Relaxed structures: GaAl2P2As

In GaAl2P2As, every Ga atom was replaced by B or In. Each began in the structure of GaAl2P2As, and the atoms and the lattice relaxed within its symmetry.

BAl2P2As (I-4m2), relaxed in PBEsol+D3(BJ) (GPAW):
{"group": "I-4m2", "cell": {"a": 3.612, "c": 16.171}, "sites": [["Al", "4e", 0, 0, 0.3447], ["As", "2c", 0, 0.5, 0.25], ["B", "2a", 0, 0, 0], ["P", "4f", 0, 0.5, 0.5648]]}

InAl2P2As (I-4m2), relaxed in PBEsol+D3(BJ) (GPAW):
{"group": "I-4m2", "cell": {"a": 3.979, "c": 16.86}, "sites": [["Al", "4e", 0, 0, 0.3334], ["As", "2c", 0, 0.5, 0.25], ["In", "2a", 0, 0, 0], ["P", "4f", 0, 0.5, 0.5905]]}

InAl2P2As (I-4m2), held on the lattice of GaAl2P2As, relaxed in r2SCAN (VASP):
{"group": "I-4m2", "cell": {"a": 3.914, "c": 16.592}, "sites": [["Al", "4e", 0, 0, 0.333], ["As", "2c", 0, 0.5, 0.25], ["In", "2a", 0, 0, 0], ["P", "4f", 0, 0.5, 0.5913]]}

InAl2P2As (I-4m2), held on the lattice of GaAl2P2As, relaxed in PBEsol+D3(BJ) (GPAW):
{"group": "I-4m2", "cell": {"a": 3.893, "c": 16.489}, "sites": [["Al", "4e", 0, 0, 0.3333], ["As", "2c", 0, 0.5, 0.25], ["In", "2a", 0, 0, 0], ["P", "4f", 0, 0.5, 0.5907]]}
